Computed properties of Ba2SrMnS6 (Fm-3m)

Ba2SrMnS6 was built from Ba2CaMnO6 (I4/m) by replacing Ca by Sr, then replacing O by S.

PBEsol: plane-wave DFT (GPAW), gave the structure
HSE06: hybrid DFT (VASP), at the PBEsol geometry

Computing times, on virtual CPUs of a shared Intel Xeon server
Method | k-points | One run
PBEsol (GPAW) | 8×8×8 | 3.1 min on 8 CPUs
r2SCAN (VASP) | 8×8×8 | not given
OFR2 (VASP) | 8×8×8 | not given
HSE06 (VASP) | 4×4×4 | not given
PBEsol+DMFT (w2dynamics) | 6×6×6 | not given
One run is the wall time to compute the 10-atom cell from scratch, at fixed geometry with those k-points, plus any analysis of its bands, orbitals and charges, which differs between methods. DMFT's k-points and times are for primitive cells, which can have fewer atoms, and one run covers its bands and all the iterations of its loop.

A machine-learned potential finds that this structure, once disturbed, distorts and gains at least 122 meV per atom. The formation energy's elemental references include antiferromagnetic fcc Mn and the S8 molecule. The density of states is a broadened average over interpolated bands, and can be 20% or more from the value at the Fermi level itself. The spins were started parallel, and another order may lie lower.

The crystal is cubic (Fm-3m). Its primitive cell in fractional coordinates:
a, b, c = 7.063, 7.063, 7.063 Å; α, β, γ = 120°, 120°, 90°
S 0.2741 0.2741 0
S 0.7259 0.7259 0
S 0.2741 0.2741 0.5482
S 0.7259 0.7259 0.4518
S 0.2741 0.7259 0
S 0.7259 0.2741 0
Sr 0 0 0
Mn 0.5 0.5 0
Ba 0.75 0.25 0.5
Ba 0.25 0.75 0.5

Formation energy (eV/atom): PBEsol gives −1.250
Spin moment per atom (μB): PBEsol gives 0.33, HSE06 gives 0.50
Volume per atom (Å³): PBEsol gives 24.92
Density of states within 0.4 eV of E_F (states/eV per atom): PBEsol gives 0.77

It has no band gap in PBEsol, and the states at the Fermi level are mainly S p. Dynamical mean-field theory (PBEsol+DMFT in w2dynamics; U = 6.8 eV and J = 0.76 eV on Mn d; a static U of 3 eV on S p) describes the paramagnet at 600 K. Such results depend on U and J, and some true Mott insulators stay metals. The paramagnet is a metal whose carriers scatter off the localised d electrons of Mn, so no mass enhancement is given. It has unscreened d moments of up to 3.0 μB.